Relaxed structures: SrSn5Te6

In SrSn5Te6, every Sn atom was replaced by Ge or Pb. Each began in the structure of SrSn5Te6, and the atoms and the lattice relaxed within its symmetry.

SrSn5Te6 (C2/m), relaxed in r2SCAN+rVV10+SOC (our DFT code):
{"group": "C2/m", "cell": {"a": 7.848, "b": 13.583, "c": 7.841, "beta": 109.44}, "sites": [["Sn", "2d", 0, 0.5, 0.5], ["Sn", "4g", 0, 0.3331, 0], ["Sn", "4h", 0, 0.1641, 0.5], ["Sr", "2a", 0, 0, 0], ["Te", "4i", 0.2418, 0.5, 0.2512], ["Te", "8j", 0.2442, 0.3293, 0.7449]]}

SrSn5Te6 (C2/m), relaxed in rev-vdW-DF2 (CP2K):
{"group": "C2/m", "cell": {"a": 7.963, "b": 13.79, "c": 7.959, "beta": 109.46}, "sites": [["Sn", "2d", 0, 0.5, 0.5], ["Sn", "4g", 0, 0.3327, 0], ["Sn", "4h", 0, 0.1641, 0.5], ["Sr", "2a", 0, 0, 0], ["Te", "4i", 0.245, 0.5, 0.2505], ["Te", "8j", 0.2466, 0.3309, 0.7471]]}

SrGe5Te6 (C2/m), unstable to distortion according to a learned potential, relaxed in r2SCAN+rVV10+SOC (our DFT code):
{"group": "C2/m", "cell": {"a": 7.534, "b": 12.871, "c": 7.444, "beta": 109.04}, "sites": [["Ge", "2d", 0, 0.5, 0.5], ["Ge", "4g", 0, 0.3408, 0], ["Ge", "4h", 0, 0.1702, 0.5], ["Sr", "2a", 0, 0, 0], ["Te", "4i", 0.229, 0.5, 0.2515], ["Te", "8j", 0.2351, 0.3252, 0.7373]]}

SrGe5Te6 (C2/m), unstable to distortion according to a learned potential, relaxed in rev-vdW-DF2 (CP2K):
{"group": "C2/m", "cell": {"a": 7.598, "b": 13.094, "c": 7.555, "beta": 109.38}, "sites": [["Ge", "2d", 0, 0.5, 0.5], ["Ge", "4g", 0, 0.3369, 0], ["Ge", "4h", 0, 0.1659, 0.5], ["Sr", "2a", 0, 0, 0], ["Te", "4i", 0.2347, 0.5, 0.2536], ["Te", "8j", 0.2388, 0.3258, 0.7404]]}

SrPb5Te6 (C2/m), relaxed in r2SCAN+rVV10+SOC (our DFT code):
{"group": "C2/m", "cell": {"a": 7.987, "b": 13.83, "c": 7.984, "beta": 109.45}, "sites": [["Pb", "2d", 0, 0.5, 0.5], ["Pb", "4g", 0, 0.3331, 0], ["Pb", "4h", 0, 0.1652, 0.5], ["Sr", "2a", 0, 0, 0], ["Te", "4i", 0.2459, 0.5, 0.2505], ["Te", "8j", 0.2471, 0.3313, 0.7475]]}

SrPb5Te6 (C2/m), relaxed in rev-vdW-DF2 (CP2K):
{"group": "C2/m", "cell": {"a": 8.108, "b": 14.042, "c": 8.107, "beta": 109.46}, "sites": [["Pb", "2d", 0, 0.5, 0.5], ["Pb", "4g", 0, 0.3337, 0], ["Pb", "4h", 0, 0.1667, 0.5], ["Sr", "2a", 0, 0, 0], ["Te", "4i", 0.2489, 0.5, 0.2499], ["Te", "8j", 0.2494, 0.3328, 0.7496]]}

SrPb5Te6 (C2/m), held on the lattice of SrSn5Te6, relaxed in HSE06 (our DFT code):
{"group": "C2/m", "cell": {"a": 7.882, "b": 13.636, "c": 7.871, "beta": 109.43}, "sites": [["Pb", "2d", 0, 0.5, 0.5], ["Pb", "4g", 0, 0.333, 0], ["Pb", "4h", 0, 0.1652, 0.5], ["Sr", "2a", 0, 0, 0], ["Te", "4i", 0.246, 0.5, 0.2502], ["Te", "8j", 0.2472, 0.3314, 0.7475]]}

SrPb5Te6 (C2/m), held on the lattice of SrSn5Te6, relaxed in PBEsol (our DFT code):
{"group": "C2/m", "cell": {"a": 7.793, "b": 13.489, "c": 7.785, "beta": 109.45}, "sites": [["Pb", "2d", 0, 0.5, 0.5], ["Pb", "4g", 0, 0.3327, 0], ["Pb", "4h", 0, 0.1647, 0.5], ["Sr", "2a", 0, 0, 0], ["Te", "4i", 0.2457, 0.5, 0.2498], ["Te", "8j", 0.2471, 0.3314, 0.7474]]}

SrPb5Te6 (C2/m), held on the lattice of SrSn5Te6, relaxed in r2SCAN (our DFT code):
{"group": "C2/m", "cell": {"a": 7.9, "b": 13.665, "c": 7.888, "beta": 109.43}, "sites": [["Pb", "2d", 0, 0.5, 0.5], ["Pb", "4g", 0, 0.3331, 0], ["Pb", "4h", 0, 0.1655, 0.5], ["Sr", "2a", 0, 0, 0], ["Te", "4i", 0.2463, 0.5, 0.2503], ["Te", "8j", 0.2474, 0.3315, 0.7478]]}

SrPb5Te6 (C2/m), held on the lattice of SrSn5Te6, relaxed in r2SCAN+rVV10+SOC (our DFT code):
{"group": "C2/m", "cell": {"a": 7.849, "b": 13.582, "c": 7.84, "beta": 109.44}, "sites": [["Pb", "2d", 0, 0.5, 0.5], ["Pb", "4g", 0, 0.3327, 0], ["Pb", "4h", 0, 0.1645, 0.5], ["Sr", "2a", 0, 0, 0], ["Te", "4i", 0.2457, 0.5, 0.2498], ["Te", "8j", 0.2471, 0.3314, 0.7474]]}

SrPb5Te6 (C2/m), held on the lattice of SrSn5Te6, relaxed in rev-vdW-DF2 (CP2K):
{"group": "C2/m", "cell": {"a": 7.963, "b": 13.791, "c": 7.959, "beta": 109.46}, "sites": [["Pb", "2d", 0, 0.5, 0.5], ["Pb", "4g", 0, 0.3335, 0], ["Pb", "4h", 0, 0.1663, 0.5], ["Sr", "2a", 0, 0, 0], ["Te", "4i", 0.2489, 0.5, 0.2496], ["Te", "8j", 0.2494, 0.3328, 0.7496]]}
